La2InCd (P4/mmm)

La2InCd was modelled from La2InGa (P4/mmm) by replacing Ga by Cd.

How was it computed?
The geometry is from r2SCAN (our DFT code, 500 eV cutoff) under symmetry constraints. Values from the hybrid HSE06 (our DFT code), PBEsol (our DFT code) and the machine-learned potential PET-MAD-S 1.6 follow a separate relaxation.

Computing times, on virtual CPUs of a shared AMD EPYC server
Method | k-points | One run
r2SCAN (our DFT code) | 11×11×5 | 55 s on 1 CPU
PBEsol (our DFT code) | 11×11×5 | 31 s on 1 CPU
SCAN (VASP) | 11×11×5 | not given
SCAN+rVV10 (VASP) | 11×11×5 | not given
HSE06 (our DFT code) | 9×9×4 | 60 s on 4 CPUs
PET-MAD-S 1.6 | n/a | under 1 s on 1 CPU
One run is the wall time to compute the 4-atom cell from scratch, at fixed geometry with those k-points, plus any analysis of its bands, orbitals and charges, which differs between methods.

HSE06 tends to make a metal's bands too wide and its moments too large, so a GGA is often nearer to measurement. The density of states is a broadened average over interpolated bands, and can be 20% or more from the value at the Fermi level itself.

Where are the atoms?
The crystal is tetragonal (P4/mmm). Its primitive cell in extended XYZ format, in Å:
4
Lattice="3.9125 0 0 0 3.9125 0 0 0 8.0509" pbc="T T T"
Cd 1.956 1.956 4.025
In 1.956 1.956 0
La 0 0 2.014
La 0 0 6.037

What is known of its stability?
At 0 K, r2SCAN finds no imaginary vibration at the zone centre, though PET-MAD-S 1.6 finds it unstable, with imaginary vibration in a supercell of 16 atoms (down to 27i cm⁻¹).

What does the calculation predict?
Formation energy (eV/atom): r2SCAN gives −0.508, HSE06 gives −0.514, PBEsol gives −0.414, PET-MAD-S 1.6 gives −0.500
Volume per atom (Å³): r2SCAN gives 30.81, HSE06 gives 30.99, PBEsol gives 29.19, PET-MAD-S 1.6 gives 30.20
Bulk modulus (GPa): HSE06 gives 48, PBEsol gives 50, PET-MAD-S 1.6 gives 45
Density of states at E_F (states/eV per atom): r2SCAN gives 1.00, HSE06 gives 0.77, PBEsol gives 1.13
Shear modulus (GPa): PBEsol gives 18, PET-MAD-S 1.6 gives 9
Highest phonon at Γ (cm⁻¹): r2SCAN gives 102, HSE06 gives 104, PBEsol gives 104, PET-MAD-S 1.6 gives 107

It has no band gap in r2SCAN, and the states at the Fermi level are mainly La d. It has none in HSE06 either.